Computed properties of PdAu2AgIn2 (R3m)

The starting structure is that of AuIn2 (Fm-3m), with 1/4 of the In replaced by Pd and 1/4 of the In replaced by Ag in one ordered arrangement.

How was it computed?
We optimised the atoms and lattice with plane-wave r2SCAN in our DFT code, keeping the symmetry. For comparison we relaxed it with PBEsol (our DFT code) and the machine-learned potential PET-OMat-S.

Computing times, on virtual CPUs of a shared AMD EPYC server
Method | k-points | One run
r2SCAN (our DFT code) | 10×10×10 | 2.7 min on 1 CPU
r2SCAN (VASP) | 10×10×10 | not given
PBEsol (our DFT code) | 10×10×10 | 94 s on 1 CPU
MS-B86bl (VASP) | 10×10×10 | not given
r2SCAN+rVV10 (our DFT code) | 10×10×10 | 1.9 min on 1 CPU
HSE06 (our DFT code) | 8×8×8 | 3.5 min on 8 CPUs
HSEsol (our DFT code) | 8×8×8 | 2.2 min on 8 CPUs
PET-OMat-S | n/a | under 1 s on 1 CPU
PBEsol+DMFT (w2dynamics) | 10×10×10 | not given
One run is the wall time to compute the 6-atom cell from scratch, at fixed geometry with those k-points, plus any analysis of its bands, orbitals and charges, which differs between methods. DMFT's k-points and times are for primitive cells, which can have fewer atoms, and one run covers its bands and all the iterations of its loop.

A machine-learned potential finds that this structure, once disturbed, distorts and gains at least 33 meV per atom. The density of states is a broadened average over interpolated bands, and can be 20% or more from the value at the Fermi level itself.

What does the calculation predict?
Property | Method and value
Formation energy (eV/atom) | r2SCAN gives −0.167, PBEsol gives −0.097, PET-OMat-S gives −0.144
Volume per atom (Å³) | r2SCAN gives 21.28, PBEsol gives 20.75, PET-OMat-S gives 22.10
Density of states at E_F (states/eV per atom) | r2SCAN gives 0.37, PBEsol gives 0.39

It has no band gap in r2SCAN. It has none in HSE06 or HSEsol either. Dynamical mean-field theory (PBEsol+DMFT in w2dynamics; U = 5.1 eV and J = 0.7 eV on Pd d) describes the paramagnet at 600 K. Such results depend on U and J. The paramagnet is a Fermi liquid. It has a mass enhancement of 1.0 and no large unscreened d moment.

What is known of its stability?
At 0 K, PET-OMat-S finds almost no stiffness against one strain.

Where are the atoms?
The crystal is trigonal (R3m). Its primitive cell in POSCAR format:
PdAu2AgIn2
1.0
-4.1904 0 0
2.0952 -3.629 0
2.0952 1.2097 8.3942
Pd Ag In Au
1 1 2 2
Direct
0.2239 0.612 0.8359
0.2281 0.1141 0.3422
0.7684 0.3842 0.1526
0.7784 0.8892 0.6676
0.0004 0.0002 0.0006
0.0008 0.5004 0.5012